Relaxed structures: Zr3Mo3N4

In Zr3Mo3N4, one Zr atom in 12 was replaced by Ti, V or Hf. All runs used one cell of 40 atoms, in which the atoms and the lattice relaxed.

Zr3Mo3N4 (R32), relaxed in HSE06:
{"group": "R32", "cell": {"a": 5.265, "c": 15.593}, "sites": [["Mo", "9e", 0, 0.3232, 0.5], ["N", "6c", 0, 0, 0.0976], ["N", "6c", 0, 0, 0.4187], ["Zr", "9d", 0, 0.6726, 0]]}

Zr3Mo3N4 (R32), relaxed in HSEsol:
{"group": "R32", "cell": {"a": 5.233, "c": 15.515}, "sites": [["Mo", "9e", 0, 0.3234, 0.5], ["N", "6c", 0, 0, 0.0975], ["N", "6c", 0, 0, 0.4188], ["Zr", "9d", 0, 0.6727, 0]]}

Ti substituting for Zr in Zr3Mo3N4 (R32), 1 in 12, relaxed in r2SCAN:
{"group": "C2", "cell": {"a": 12.065, "b": 10.559, "c": 8.038, "beta": 100.26}, "sites": [["Mo", "2a", 0, 0.3375, 0], ["Mo", "2a", 0, 0.8379, 0], ["Mo", "4c", 0.0808, 0.0826, 0.1645], ["Mo", "4c", 0.0817, 0.5812, 0.163], ["Mo", "4c", 0.168, 0.3293, 0.3385], ["Mo", "4c", 0.1699, 0.8318, 0.3401], ["Mo", "4c", 0.2488, 0.0878, 0.4987], ["N", "4c", 0.0812, 0.5001, 0.9177], ["N", "4c", 0.0816, 0.0007, 0.9193], ["N", "4c", 0.0954, 0.0032, 0.4046], ["N", "4c", 0.0978, 0.4995, 0.4036], ["N", "4c", 0.1529, 0.7504, 0.0993], ["N", "4c", 0.1531, 0.2499, 0.0972], ["N", "4c", 0.1618, 0.2464, 0.5771], ["N", "4c", 0.1687, 0.7507, 0.5814], ["Ti", "2b", 0, 0.1606, 0.5], ["Zr", "2b", 0, 0.6636, 0.5], ["Zr", "4c", 0.0812, 0.9197, 0.6634], ["Zr", "4c", 0.0814, 0.4156, 0.6632], ["Zr", "4c", 0.1662, 0.1687, 0.833], ["Zr", "4c", 0.1678, 0.6683, 0.8363], ["Zr", "4c", 0.2497, 0.9143, 0.0007]]}

Ti substituting for Zr in Zr3Mo3N4 (R32), 1 in 12, relaxed in PBEsol:
{"group": "C2", "cell": {"a": 11.984, "b": 10.478, "c": 7.981, "beta": 100.33}, "sites": [["Mo", "2a", 0, 0.3377, 0], ["Mo", "2a", 0, 0.8381, 0], ["Mo", "4c", 0.0807, 0.0824, 0.1641], ["Mo", "4c", 0.0816, 0.5811, 0.1628], ["Mo", "4c", 0.168, 0.3293, 0.3385], ["Mo", "4c", 0.1702, 0.8318, 0.3404], ["Mo", "4c", 0.2488, 0.088, 0.4988], ["N", "4c", 0.0811, 0.5001, 0.9178], ["N", "4c", 0.0815, 0.0006, 0.9194], ["N", "4c", 0.0951, 0.0032, 0.4047], ["N", "4c", 0.0976, 0.4997, 0.4037], ["N", "4c", 0.1532, 0.7505, 0.0991], ["N", "4c", 0.1532, 0.2499, 0.0969], ["N", "4c", 0.1618, 0.2464, 0.5769], ["N", "4c", 0.1688, 0.7506, 0.5813], ["Ti", "2b", 0, 0.1599, 0.5], ["Zr", "2b", 0, 0.6633, 0.5], ["Zr", "4c", 0.0812, 0.4159, 0.6629], ["Zr", "4c", 0.0812, 0.9198, 0.6632], ["Zr", "4c", 0.1664, 0.1687, 0.8334], ["Zr", "4c", 0.168, 0.6685, 0.8366], ["Zr", "4c", 0.2498, 0.9139, 0.0008]]}

Ti substituting for Zr in Zr3Mo3N4 (R32), 1 in 12, relaxed in HSE06:
{"group": "C2", "cell": {"a": 11.985, "b": 10.493, "c": 7.99, "beta": 100.26}, "sites": [["Mo", "2a", 0, 0.3377, 0], ["Mo", "2a", 0, 0.8384, 0], ["Mo", "4c", 0.0805, 0.0827, 0.1643], ["Mo", "4c", 0.0815, 0.5809, 0.1626], ["Mo", "4c", 0.1684, 0.3288, 0.3391], ["Mo", "4c", 0.1705, 0.8315, 0.3415], ["Mo", "4c", 0.2489, 0.0886, 0.4983], ["N", "4c", 0.0811, 0.5, 0.9183], ["N", "4c", 0.0811, 0.0009, 0.9195], ["N", "4c", 0.0958, 0.0034, 0.4047], ["N", "4c", 0.098, 0.4996, 0.4035], ["N", "4c", 0.1527, 0.7504, 0.1001], ["N", "4c", 0.1532, 0.2498, 0.0974], ["N", "4c", 0.1621, 0.2466, 0.577], ["N", "4c", 0.1687, 0.7505, 0.5818], ["Ti", "2b", 0, 0.1598, 0.5], ["Zr", "2b", 0, 0.663, 0.5], ["Zr", "4c", 0.0808, 0.9197, 0.6634], ["Zr", "4c", 0.0811, 0.4157, 0.6634], ["Zr", "4c", 0.166, 0.1689, 0.833], ["Zr", "4c", 0.1677, 0.6685, 0.8371], ["Zr", "4c", 0.2494, 0.9141, 0.0007]]}

Ti substituting for Zr in Zr3Mo3N4 (R32), 1 in 12, relaxed in HSEsol:
{"group": "C2", "cell": {"a": 11.923, "b": 10.428, "c": 7.947, "beta": 100.34}, "sites": [["Mo", "2a", 0, 0.3378, 0], ["Mo", "2a", 0, 0.8382, 0], ["Mo", "4c", 0.0806, 0.0824, 0.1644], ["Mo", "4c", 0.0814, 0.5812, 0.1627], ["Mo", "4c", 0.1683, 0.3289, 0.3393], ["Mo", "4c", 0.1706, 0.8315, 0.3413], ["Mo", "4c", 0.2488, 0.0886, 0.4986], ["N", "4c", 0.0807, 0.5002, 0.9181], ["N", "4c", 0.0811, 0.0007, 0.92], ["N", "4c", 0.0956, 0.0034, 0.4049], ["N", "4c", 0.0979, 0.4997, 0.4037], ["N", "4c", 0.1531, 0.2498, 0.0976], ["N", "4c", 0.1531, 0.7504, 0.0997], ["N", "4c", 0.1623, 0.2464, 0.5769], ["N", "4c", 0.1687, 0.7506, 0.5817], ["Ti", "2b", 0, 0.1595, 0.5], ["Zr", "2b", 0, 0.6631, 0.5], ["Zr", "4c", 0.0809, 0.9198, 0.6637], ["Zr", "4c", 0.081, 0.4156, 0.6632], ["Zr", "4c", 0.1659, 0.1689, 0.8333], ["Zr", "4c", 0.1678, 0.6685, 0.8369], ["Zr", "4c", 0.2498, 0.9141, 0.0006]]}

V substituting for Zr in Zr3Mo3N4 (R32), 1 in 12, relaxed in r2SCAN:
{"group": "C2", "cell": {"a": 12.063, "b": 10.533, "c": 8.029, "beta": 100.36}, "sites": [["Mo", "2a", 0, 0.3372, 0], ["Mo", "2a", 0, 0.8383, 0], ["Mo", "4c", 0.0813, 0.0835, 0.1645], ["Mo", "4c", 0.082, 0.5809, 0.1634], ["Mo", "4c", 0.1687, 0.3286, 0.3385], ["Mo", "4c", 0.1692, 0.8322, 0.3401], ["Mo", "4c", 0.2494, 0.0871, 0.4972], ["N", "4c", 0.0812, 0.5, 0.9171], ["N", "4c", 0.0813, 0.0016, 0.9187], ["N", "4c", 0.095, 0.0055, 0.4046], ["N", "4c", 0.0975, 0.4985, 0.404], ["N", "4c", 0.1527, 0.7507, 0.1003], ["N", "4c", 0.1537, 0.25, 0.0959], ["N", "4c", 0.1588, 0.2437, 0.5728], ["N", "4c", 0.1679, 0.7516, 0.5808], ["V", "2b", 0, 0.1607, 0.5], ["Zr", "2b", 0, 0.6627, 0.5], ["Zr", "4c", 0.0805, 0.9214, 0.6624], ["Zr", "4c", 0.0813, 0.4131, 0.6623], ["Zr", "4c", 0.166, 0.1692, 0.8311], ["Zr", "4c", 0.1674, 0.6683, 0.8361], ["Zr", "4c", 0.2492, 0.9148, 0.0006]]}

V substituting for Zr in Zr3Mo3N4 (R32), 1 in 12, relaxed in PBEsol:
{"group": "C2", "cell": {"a": 11.975, "b": 10.457, "c": 7.973, "beta": 100.38}, "sites": [["Mo", "2a", 0, 0.3374, 0], ["Mo", "2a", 0, 0.8384, 0], ["Mo", "4c", 0.0809, 0.0833, 0.1642], ["Mo", "4c", 0.0819, 0.5811, 0.1632], ["Mo", "4c", 0.1684, 0.3286, 0.3386], ["Mo", "4c", 0.1694, 0.8323, 0.3407], ["Mo", "4c", 0.2491, 0.0874, 0.4976], ["N", "4c", 0.0811, 0.5, 0.9173], ["N", "4c", 0.0814, 0.0014, 0.9191], ["N", "4c", 0.0941, 0.0058, 0.405], ["N", "4c", 0.0975, 0.4989, 0.4041], ["N", "4c", 0.1531, 0.7508, 0.1003], ["N", "4c", 0.1538, 0.25, 0.0957], ["N", "4c", 0.158, 0.2438, 0.5726], ["N", "4c", 0.1682, 0.7513, 0.5808], ["V", "2b", 0, 0.1586, 0.5], ["Zr", "2b", 0, 0.6626, 0.5], ["Zr", "4c", 0.0807, 0.921, 0.6628], ["Zr", "4c", 0.0811, 0.4138, 0.6621], ["Zr", "4c", 0.166, 0.1691, 0.8313], ["Zr", "4c", 0.1678, 0.6685, 0.8366], ["Zr", "4c", 0.2493, 0.9144, 0.001]]}

V substituting for Zr in Zr3Mo3N4 (R32), 1 in 12, relaxed in HSE06:
{"group": "C2", "cell": {"a": 11.996, "b": 10.459, "c": 7.98, "beta": 100.39}, "sites": [["Mo", "2a", 0, 0.3373, 0], ["Mo", "2a", 0, 0.8391, 0], ["Mo", "4c", 0.081, 0.0834, 0.1643], ["Mo", "4c", 0.0819, 0.5806, 0.1627], ["Mo", "4c", 0.1694, 0.3281, 0.3391], ["Mo", "4c", 0.1699, 0.832, 0.3409], ["Mo", "4c", 0.2498, 0.5878, 0.503], ["N", "4c", 0.0808, 0.0018, 0.9188], ["N", "4c", 0.0812, 0.4998, 0.9174], ["N", "4c", 0.0958, 0.0055, 0.4046], ["N", "4c", 0.0975, 0.4984, 0.4038], ["N", "4c", 0.1524, 0.7507, 0.1007], ["N", "4c", 0.1538, 0.2498, 0.096], ["N", "4c", 0.1607, 0.2441, 0.5736], ["N", "4c", 0.1676, 0.7516, 0.5811], ["V", "2b", 0, 0.1609, 0.5], ["Zr", "2b", 0, 0.6618, 0.5], ["Zr", "4c", 0.08, 0.9222, 0.6615], ["Zr", "4c", 0.0809, 0.4123, 0.6623], ["Zr", "4c", 0.1665, 0.1694, 0.8317], ["Zr", "4c", 0.1672, 0.6683, 0.8362], ["Zr", "4c", 0.2488, 0.9148, 0.9996]]}

V substituting for Zr in Zr3Mo3N4 (R32), 1 in 12, relaxed in HSEsol:
{"group": "C2", "cell": {"a": 11.93, "b": 10.395, "c": 7.938, "beta": 100.45}, "sites": [["Mo", "2a", 0, 0.3374, 0], ["Mo", "2a", 0, 0.8389, 0], ["Mo", "4c", 0.0811, 0.0832, 0.1644], ["Mo", "4c", 0.0818, 0.5808, 0.1628], ["Mo", "4c", 0.1692, 0.3281, 0.3392], ["Mo", "4c", 0.17, 0.832, 0.3408], ["Mo", "4c", 0.2499, 0.5878, 0.5027], ["N", "4c", 0.0808, 0.0016, 0.9192], ["N", "4c", 0.0808, 0.4999, 0.9173], ["N", "4c", 0.0956, 0.0056, 0.4048], ["N", "4c", 0.0975, 0.4985, 0.4039], ["N", "4c", 0.1528, 0.7507, 0.1005], ["N", "4c", 0.1537, 0.2499, 0.096], ["N", "4c", 0.1606, 0.2439, 0.5733], ["N", "4c", 0.1677, 0.7517, 0.581], ["V", "2b", 0, 0.16, 0.5], ["Zr", "2b", 0, 0.6619, 0.5], ["Zr", "4c", 0.0801, 0.9221, 0.6619], ["Zr", "4c", 0.0809, 0.4124, 0.6621], ["Zr", "4c", 0.1662, 0.1694, 0.8318], ["Zr", "4c", 0.1673, 0.6684, 0.8362], ["Zr", "4c", 0.2492, 0.9149, 0.9998]]}

Hf substituting for Zr in Zr3Mo3N4 (R32), 1 in 12, relaxed in r2SCAN:
{"group": "C2", "cell": {"a": 12.104, "b": 10.591, "c": 8.049, "beta": 100.17}, "sites": [["Hf", "2b", 0, 0.1635, 0.5], ["Mo", "2a", 0, 0.3378, 0], ["Mo", "2a", 0, 0.8378, 0], ["Mo", "4c", 0.0805, 0.0816, 0.1633], ["Mo", "4c", 0.0812, 0.5814, 0.1623], ["Mo", "4c", 0.1681, 0.3303, 0.3378], ["Mo", "4c", 0.1695, 0.8315, 0.3389], ["Mo", "4c", 0.2499, 0.5877, 0.4998], ["N", "4c", 0.0814, 0.5002, 0.9184], ["N", "4c", 0.0817, 0.9999, 0.9194], ["N", "4c", 0.097, 0.0009, 0.4041], ["N", "4c", 0.0974, 0.5, 0.4024], ["N", "4c", 0.1524, 0.2499, 0.0976], ["N", "4c", 0.1527, 0.7503, 0.0981], ["N", "4c", 0.1668, 0.249, 0.5811], ["N", "4c", 0.1688, 0.75, 0.5816], ["Zr", "2b", 0, 0.6641, 0.5], ["Zr", "4c", 0.0817, 0.418, 0.664], ["Zr", "4c", 0.0819, 0.9178, 0.6645], ["Zr", "4c", 0.1675, 0.168, 0.8358], ["Zr", "4c", 0.1681, 0.6681, 0.8363], ["Zr", "4c", 0.2499, 0.4139, 0.9998]]}

Hf substituting for Zr in Zr3Mo3N4 (R32), 1 in 12, relaxed in PBEsol:
{"group": "C2", "cell": {"a": 12.029, "b": 10.508, "c": 7.991, "beta": 100.28}, "sites": [["Hf", "2b", 0, 0.1634, 0.5], ["Mo", "2a", 0, 0.338, 0], ["Mo", "2a", 0, 0.838, 0], ["Mo", "4c", 0.0805, 0.0814, 0.1629], ["Mo", "4c", 0.0812, 0.5812, 0.1621], ["Mo", "4c", 0.1683, 0.3303, 0.3379], ["Mo", "4c", 0.1696, 0.8314, 0.3389], ["Mo", "4c", 0.2499, 0.5878, 0.4998], ["N", "4c", 0.0814, 0.5001, 0.9185], ["N", "4c", 0.0816, 0, 0.9193], ["N", "4c", 0.0968, 0.0007, 0.4041], ["N", "4c", 0.0972, 0.5, 0.4026], ["N", "4c", 0.1527, 0.2499, 0.0973], ["N", "4c", 0.1528, 0.7503, 0.0978], ["N", "4c", 0.1672, 0.2492, 0.5811], ["N", "4c", 0.1688, 0.75, 0.5816], ["Zr", "2b", 0, 0.6637, 0.5], ["Zr", "4c", 0.0816, 0.4182, 0.6637], ["Zr", "4c", 0.0818, 0.918, 0.6641], ["Zr", "4c", 0.1677, 0.1681, 0.8361], ["Zr", "4c", 0.1682, 0.6683, 0.8367], ["Zr", "4c", 0.25, 0.4136, 0.9998]]}

Hf substituting for Zr in Zr3Mo3N4 (R32), 1 in 12, relaxed in HSE06:
{"group": "C2", "cell": {"a": 12.031, "b": 10.527, "c": 7.999, "beta": 100.15}, "sites": [["Hf", "2b", 0, 0.1635, 0.5], ["Mo", "2a", 0, 0.3383, 0], ["Mo", "2a", 0, 0.8383, 0], ["Mo", "4c", 0.0802, 0.0812, 0.1628], ["Mo", "4c", 0.0809, 0.5811, 0.1618], ["Mo", "4c", 0.1685, 0.33, 0.3386], ["Mo", "4c", 0.1698, 0.831, 0.3395], ["Mo", "4c", 0.2498, 0.5884, 0.4996], ["N", "4c", 0.0812, 0.5002, 0.9187], ["N", "4c", 0.0815, 0.9999, 0.9197], ["N", "4c", 0.0973, 0.0006, 0.404], ["N", "4c", 0.0976, 0.5001, 0.4023], ["N", "4c", 0.1523, 0.2498, 0.0979], ["N", "4c", 0.1525, 0.7502, 0.0982], ["N", "4c", 0.1675, 0.2492, 0.5814], ["N", "4c", 0.1689, 0.75, 0.5817], ["Zr", "2b", 0, 0.6638, 0.5], ["Zr", "4c", 0.0816, 0.4183, 0.664], ["Zr", "4c", 0.0817, 0.9178, 0.6644], ["Zr", "4c", 0.1675, 0.1681, 0.8363], ["Zr", "4c", 0.1682, 0.6682, 0.8367], ["Zr", "4c", 0.2499, 0.4137, 0.9999]]}

Hf substituting for Zr in Zr3Mo3N4 (R32), 1 in 12, relaxed in HSEsol:
{"group": "C2", "cell": {"a": 11.969, "b": 10.461, "c": 7.953, "beta": 100.24}, "sites": [["Hf", "2b", 0, 0.1634, 0.5], ["Mo", "2a", 0, 0.3382, 0], ["Mo", "2a", 0, 0.8382, 0], ["Mo", "4c", 0.0803, 0.0813, 0.1628], ["Mo", "4c", 0.081, 0.5812, 0.1619], ["Mo", "4c", 0.1685, 0.3301, 0.3386], ["Mo", "4c", 0.1698, 0.8311, 0.3395], ["Mo", "4c", 0.2498, 0.5884, 0.4997], ["N", "4c", 0.0811, 0.5002, 0.9189], ["N", "4c", 0.0814, 0.9999, 0.9198], ["N", "4c", 0.0972, 0.0007, 0.404], ["N", "4c", 0.0975, 0.5001, 0.4024], ["N", "4c", 0.1524, 0.2498, 0.0978], ["N", "4c", 0.1526, 0.7503, 0.0981], ["N", "4c", 0.1675, 0.2492, 0.5811], ["N", "4c", 0.169, 0.7499, 0.5815], ["Zr", "2b", 0, 0.6637, 0.5], ["Zr", "4c", 0.0816, 0.4182, 0.6639], ["Zr", "4c", 0.0817, 0.9179, 0.6643], ["Zr", "4c", 0.1676, 0.1681, 0.8363], ["Zr", "4c", 0.1682, 0.6682, 0.8367], ["Zr", "4c", 0.2499, 0.4137, 0.9999]]}
